Crystal record: Cd2MnS3 (P3m1)

The starting structure is that of CdS (F-43m), with 1/3 of the Cd replaced by Mn in one ordered arrangement.

Method
PBE: plane-wave DFT (our DFT code), gave the structure
SevenNet-l3i5+D3(BJ): machine-learned potential, relaxed for itself

Computing times, on virtual CPUs of a shared Intel Xeon (Granite Rapids) server
Method | k-points | One run
PBE (our DFT code) | 7×7×3 | 71 s on 1 CPU
mBJ (VASP) | 7×7×3 | not given
r2SCAN (GPAW) | 7×7×3 | not given
HSE06 (VASP) | 4×4×2 | not given
SevenNet-l3i5+D3(BJ) | n/a | under 1 s on 1 CPU
One run is the wall time to compute the 6-atom cell from scratch, at fixed geometry with those k-points, plus any analysis of its bands, orbitals and charges, which differs between methods.

The formation energy's elemental references include antiferromagnetic fcc Mn and the S8 molecule. Bulk Cd2MnS3 was computed with parallel spins. At its relaxed geometry under PBE, the lower of two antiparallel starts ends about 105 meV per magnetic atom lower, so the moment, gap and stability given are not the ground state's.

Structure
{"space_group": "P3m1 (No. 156)", "abc_angstrom": [4.123, 4.123, 10.047], "angles": [90, 90, 120], "sites": [["S", "1a", 0, 0, 0.7504], ["S", "1c", 0.6667, 0.3333, 0.4039], ["S", "1b", 0.3333, 0.6667, 0.0964], ["Mn", "1b", 0.3333, 0.6667, 0.3356], ["Cd", "1a", 0, 0, 0.0047], ["Cd", "1c", 0.6667, 0.3333, 0.6591]]}

Mn has 4 S at 2.40 to 2.48 Å; Cd has 4 S at 2.55 to 2.56 Å.

Properties
Property | PBE | SevenNet-l3i5+D3(BJ)
Formation energy (eV/atom) | −0.612 | −0.667
Bulk modulus (GPa) | 55 | 64
Shear modulus (GPa) | 17 | 12

Stability
At 0 K, PBE finds no imaginary vibration at the zone centre.